Crystal record: Ca2LaGa6 (P6/mmm)

The starting structure is a calculated one from the Alexandria database (agm005613855).

Method
The DFT code relaxed the cell in PBEsol, with the DFT code's soft PAW datasets, plane waves to 420 eV, Gaussian smearing of 0.1 eV. That geometry also served for the hybrid HSE06. A copy was also relaxed with the machine-learned potential PET-MAD-S 1.6.

Computing times, on virtual CPUs of a shared AMD EPYC server
Method | k-points | One run
PBEsol | 5×5×7 | 16 s on 1 CPU
r2SCAN | 5×5×7 | 24 s on 1 CPU
HSE06 | 5×5×7 | 36 s on 6 CPUs
HSEsol | 5×5×7 | 31 s on 6 CPUs
PET-MAD-S 1.6 | n/a | under 1 s on 1 CPU
One run is the wall time to compute the 9-atom cell from scratch, at fixed geometry with those k-points, plus any analysis of its bands, orbitals and charges, which differs between methods.

HSE06 tends to make a metal's bands too wide and its moments too large, so a GGA is often nearer to measurement. The density of states is a broadened average over interpolated bands, and can be 20% or more from the value at the Fermi level itself.

Structure
The crystal is hexagonal (P6/mmm). Its primitive cell in POSCAR format:
Ca2LaGa6
1.0
7.352 0 0
-3.676 6.367 0
0 0 4.3376
Ca Ga La
2 6 1
Direct
0.3333 0.6667 0
0.6667 0.3333 0
0.3339 0 0.5
0.6661 0 0.5
0.3339 0.3339 0.5
0.6661 0.6661 0.5
0 0.3339 0.5
0 0.6661 0.5
0 0 0

Properties
Property | Method and value
Formation energy (eV/atom) | PBEsol gives −0.573, PET-MAD-S 1.6 gives −0.675
Volume per atom (Å³) | PBEsol gives 22.56, PET-MAD-S 1.6 gives 23.07
Bulk modulus (GPa) | PBEsol gives 58, PET-MAD-S 1.6 gives 55
Density of states at E_F (states/eV per atom) | PBEsol gives 0.53, HSE06 gives 0.40
Shear modulus (GPa) | PBEsol gives 40, PET-MAD-S 1.6 gives 33
Debye temperature from elasticity (K) | PBEsol gives 323, PET-MAD-S 1.6 gives 296

It has no band gap in PBEsol, and the states at the Fermi level are mainly Ga p and La d. It has none in HSE06 or HSEsol either.

Stability
At 0 K, PBEsol finds no imaginary vibration at the zone centre, though PET-MAD-S 1.6 finds it unstable, with imaginary vibration at the zone centre (down to 30i cm⁻¹).